Orthorhombic VNbO5 from first principles

VNbO5 was derived from TaNbO5 (Pmc21; itself made from Ta2O5 by substitution) by replacing Ta by V.

GPAW relaxed the cell in PBE, with GPAW's PBE PAW data sets, plane waves to 800 eV, Gaussian smearing of 0.02 eV. That geometry also served for the hybrid HSE06 (VASP) and optB86b-vdW+U (VASP; U = 3.1 eV on V d). A copy was also relaxed with the machine-learned potential MACE-MPA-0+D3(BJ).

Computing times, on virtual CPUs of a shared server
Method | k-points | One run
PBE (GPAW) | 8×5×2 | 2.9 min on 8 CPUs
optB86b-vdW+U (VASP) | 8×5×2 | not given
TPSS (VASP) | 8×5×2 | not given
HSE06 (VASP) | 4×3×1 | not given
MACE-MPA-0+D3(BJ) | n/a | under 1 s on 1 CPU
One run is the wall time to compute the 14-atom cell from scratch, at fixed geometry with those k-points, plus any analysis of its bands, orbitals and charges, which differs between methods.

The crystal is orthorhombic (Pmc21). Its primitive cell in POSCAR format:
VNbO5
1.0
3.4373 0 0
0 5.4843 0
0 0 11.938
O Nb V
10 2 2
Direct
0 0.0467 0.8861
0 0.4892 0.1199
0 0.5108 0.6199
0 0.9533 0.3861
0.5 0.1673 0.7212
0.5 0.3424 0.2651
0.5 0.6576 0.7651
0.5 0.8327 0.2212
0.5 0.7264 0.9989
0.5 0.2736 0.4989
0.5 0.8984 0.8659
0.5 0.1016 0.3659
0.5 0.5895 0.1429
0.5 0.4105 0.6429

Nb has 5 O at 1.79 to 2.27 Å; V has 5 O at 1.63 to 1.99 Å.

Band gap (eV): PBE gives 1.48, HSE06 gives 2.67, optB86b-vdW+U gives 1.74
Formation energy (eV/atom): PBE gives −2.408
Volume per atom (Å³): PBE gives 16.07, MACE-MPA-0+D3(BJ) gives 15.64
Harmonic-mean electron mass (m_e): PBE gives 1.163, optB86b-vdW+U gives 1.235

In PBE the gap is indirect; the valence edge is mainly O p; the conduction edge is mainly V d.

At 0 K, MACE-MPA-0+D3(BJ) finds it unstable, with imaginary vibration at the zone centre (down to 93i cm⁻¹).